Relaxed structures: SrSnP

Films of SrSnP were cut with (001), (100) or (110) faces. Each has the bulk's composition, and bare surfaces. Indices refer to the conventional cell of the ordered crystal (P4/nmm). The in-plane lattice was held at the bulk's, and all atoms relaxed.

The (001) surface of SrSnP (P4/nmm), 8.9 Å film, relaxed in r2SCAN (VASP):
6
Lattice="4.3806 0 0 0 4.3806 0 0 0 20.9746" pbc="T T F"
Sn 0 2.19 6.553
Sr 2.19 0 8.948
P 0 2.19 8.982
P 2.19 0 11.993
Sr 0 2.19 12.027
Sn 2.19 0 14.422

The (001) surface of SrSnP (P4/nmm), 8.9 Å film, relaxed in PBEsol (Quantum ESPRESSO):
6
Lattice="4.3187 0 0 0 4.3187 0 0 0 20.9746" pbc="T T F"
Sn 0 2.159 6.584
Sr 2.159 0 8.961
P 0 2.159 9.019
P 2.159 0 11.956
Sr 0 2.159 12.013
Sn 2.159 0 14.39

The (100) surface of SrSnP (P4/nmm), 8.6 Å film, relaxed in r2SCAN (VASP):
12
Lattice="4.3806 0 0 0 8.9833 0 0 0 19.4849" pbc="T T F"
P 2.19 6.019 6.508
Sr 2.19 3.051 6.616
Sn 2.19 8.403 6.609
P 0 2.908 8.566
Sr 0 6.011 8.648
Sn 0 0.404 8.698
Sr 2.19 2.973 10.837
Sn 2.19 8.579 10.786
P 2.19 6.075 10.919
Sn 0 0.58 12.876
Sr 0 5.933 12.869
P 0 2.964 12.977

The (110) surface of SrSnP (P4/nmm), 9.2 Å film, relaxed in r2SCAN (VASP):
18
Lattice="8.9833 0 0 0 6.195 0 0 0 19.114" pbc="T T F"
P 6.039 1.549 6.421
P 2.944 4.646 6.421
Sr 3.009 1.549 6.526
Sr 5.974 4.646 6.526
Sn 8.469 1.549 6.638
Sn 0.514 4.646 6.638
Sn 0.437 1.549 9.557
P 2.911 1.549 9.557
Sr 5.982 1.549 9.557
Sr 3.001 4.646 9.557
P 6.072 4.646 9.557
Sn 8.546 4.646 9.557
Sn 8.469 1.549 12.476
Sn 0.514 4.646 12.476
Sr 3.009 1.549 12.588
Sr 5.974 4.646 12.588
P 6.039 1.549 12.693
P 2.944 4.646 12.693

The (110) surface of SrSnP (P4/nmm), 9.2 Å film, relaxed in PBEsol (Quantum ESPRESSO):
18
Lattice="8.8847 0 0 0 6.1076 0 0 0 19.114" pbc="T T F"
P 5.946 1.527 6.464
P 2.938 4.581 6.464
Sr 2.971 1.527 6.566
Sr 5.914 4.581 6.566
Sn 8.38 1.527 6.669
Sn 0.505 4.581 6.669
Sn 0.442 1.527 9.557
P 2.912 1.527 9.557
Sr 5.929 1.527 9.557
Sr 2.955 4.581 9.557
P 5.973 4.581 9.557
Sn 8.443 4.581 9.557
Sn 8.38 1.527 12.445
Sn 0.505 4.581 12.445
Sr 2.971 1.527 12.548
Sr 5.914 4.581 12.548
P 5.946 1.527 12.65
P 2.938 4.581 12.65
